Relaxed structures: Ni2Pt2GeSi3

In Ni2Pt2GeSi3, every Ni atom was replaced by Ru or Pd. Each began in the structure of Ni2Pt2GeSi3, and the atoms and the lattice relaxed within its symmetry.

Ru2Pt2GeSi3 (Pm), relaxed in PBE:
{"group": "Pm", "cell": {"a": 5.646, "b": 3.233, "c": 6.464, "beta": 90.25}, "sites": [["Ge", "1a", 0.6816, 0, 0.9398], ["Pt", "1a", 0.4988, 0, 0.3017], ["Pt", "1b", 0.0055, 0.5, 0.7927], ["Ru", "1a", 0.0037, 0, 0.2089], ["Ru", "1b", 0.4972, 0.5, 0.6962], ["Si", "1a", 0.1865, 0, 0.5592], ["Si", "1b", 0.3099, 0.5, 0.062], ["Si", "1b", 0.8168, 0.5, 0.4394]]}

Pd2Pt2GeSi3 (Pm), relaxed in PBE:
{"group": "Pm", "cell": {"a": 5.689, "b": 3.589, "c": 6.118, "beta": 90.14}, "sites": [["Ge", "1a", 0.6835, 0, 0.9176], ["Pd", "1a", 0.0032, 0, 0.2003], ["Pd", "1b", 0.4951, 0.5, 0.6844], ["Pt", "1a", 0.4952, 0, 0.3108], ["Pt", "1b", 0.0112, 0.5, 0.803], ["Si", "1a", 0.1783, 0, 0.5795], ["Si", "1b", 0.3202, 0.5, 0.083], ["Si", "1b", 0.8134, 0.5, 0.4214]]}

Pd2Pt2GeSi3 (Pm), held on the lattice of Ni2Pt2GeSi3, relaxed in PBE:
{"group": "Pm", "cell": {"a": 5.442, "b": 3.543, "c": 5.926, "beta": 90.2}, "sites": [["Ge", "1a", 0.6742, 0, 0.9157], ["Pd", "1a", 0.0094, 0, 0.1939], ["Pd", "1b", 0.49, 0.5, 0.6817], ["Pt", "1a", 0.5039, 0, 0.3153], ["Pt", "1b", 0.0021, 0.5, 0.8082], ["Si", "1a", 0.1723, 0, 0.5816], ["Si", "1b", 0.3255, 0.5, 0.0851], ["Si", "1b", 0.8226, 0.5, 0.4186]]}
